Relaxed structures: SrHfO3

In SrHfO3, every Hf atom was replaced by Ti, Zr, Nb or Ru. Each began in the structure of SrHfO3, and the atoms and the lattice relaxed within its symmetry.

SrRuO3 (Pm-3m), held on the lattice of SrHfO3, spin-polarized, relaxed in PBE (VASP):
{"group": "Pm-3m", "cell": {"a": 4.139}, "sites": [["O", "3d", 0, 0, 0.5], ["Ru", "1a", 0, 0, 0], ["Sr", "1b", 0.5, 0.5, 0.5]]}
